Crystal record: Ti7Co6B8 (P6/m)

The starting structure is that of Nb7Ru6B8 (P6/m), with Ru replaced by Co, and Nb replaced by Ti.

VASP relaxed the atoms and the lattice in PBE, with PBE PAW potentials (B, Ti_pv, Co), a 520 eV cutoff, Gaussian smearing of 0.1 eV and 4×4×8 k-points along the computed cell's own vectors. The spins are collinear and spin–orbit coupling is left out, so no moment has an orbital part. An atom's moment is the part within a sphere round it, so the atoms' moments needn't add up to the cell's.

Computing times, on virtual CPUs of a shared server
Method | k-points | Work | Runs | Total CPU time
PBE (VASP) | 4×4×8 | 1 cell of 21 atoms, relaxed | 5 | 2 h
A total includes any relaxation, mostly from another method's geometry, and further runs for band edges, spin states, other properties or references, whose cells and meshes can differ.

The PBE formation energy is against the pure elements, each relaxed by the same method, and has no fitted corrections. In a test on known compounds, such values lay typically 0.05 eV per atom from measured enthalpies, and over 0.18 in one case of ten. It doesn't show whether the crystal is stable against other compounds.

The crystal is hexagonal (P6/m). Its 21-atom cell in JSON:
{"lattice_angstrom": [[8.8076, 0.0, 0.0], [-4.4038, 7.6276, 0.0], [0.0, 0.0, 3.1418]], "species": ["B", "B", "B", "B", "B", "B", "B", "B", "Ti", "Ti", "Ti", "Ti", "Ti", "Ti", "Ti", "Co", "Co", "Co", "Co", "Co", "Co"], "fractional": [[0.6667, 0.3333, 0.0], [0.3333, 0.6667, 0.0], [0.7716, 0.9278, 0.5], [0.1562, 0.2284, 0.5], [0.0722, 0.8438, 0.5], [0.2284, 0.0722, 0.5], [0.8438, 0.7716, 0.5], [0.9278, 0.1562, 0.5], [0.0, 0.0, 0.0], [0.9189, 0.6247, 0.0], [0.7059, 0.0811, 0.0], [0.3753, 0.2941, 0.0], [0.0811, 0.3753, 0.0], [0.2941, 0.9189, 0.0], [0.6247, 0.7059, 0.0], [0.485, 0.8364, 0.5], [0.3514, 0.515, 0.5], [0.1636, 0.6486, 0.5], [0.515, 0.1636, 0.5], [0.6486, 0.485, 0.5], [0.8364, 0.3514, 0.5]]}

Spin moments in μB, in the same order of atoms:
PBE: 0.00 0.00 0.00 0.00 0.00 0.00 0.00 0.00 0.00 0.00 0.00 0.00 0.00 0.00 0.00 0.00 0.00 0.00 0.00 0.00 0.00

Net spin moment of the 21-atom cell: PBE gives 0.00 μB
Formation energy: PBE gives −0.759 eV/atom
Volume: PBE gives 10.05 Å³ per atom

In PBE the state given has no atom with a moment of 0.1 μB or more, and no gap or one of under 0.1 eV. Its spins started with sizes of 2.5 μB on Co. The crystal was first relaxed from a start with parallel spins, and two other patterns of signs were then tried at that geometry. Both ended with much the same moments as the first. An order that wasn't tried may lie lower. The relaxation kept the symmetry of the atoms and their starting spins. Any distortions of under 0.02 Å were then averaged out.